Relaxed structures: B5N4P

One point defect at a time was put into B5N4P: B vacancy (next to 3 N); B vacancy (next to 2 N and 2 P); Li interstitial. The perfect cell has 70 atoms. Its lattice was held, and the atoms relaxed.

B5N4P (Imm2), relaxed in r2SCAN+rVV10:
{"group": "Imm2", "cell": {"a": 2.687, "b": 13.58, "c": 3.798}, "sites": [["B", "2b", 0, 0.5, 0.0691], ["B", "4d", 0, 0.116, 0.9815], ["B", "4d", 0, 0.2984, 0.9901], ["N", "4d", 0, 0.2054, 0.2426], ["N", "4d", 0, 0.3903, 0.2494], ["P", "2a", 0, 0, 0.2536]]}
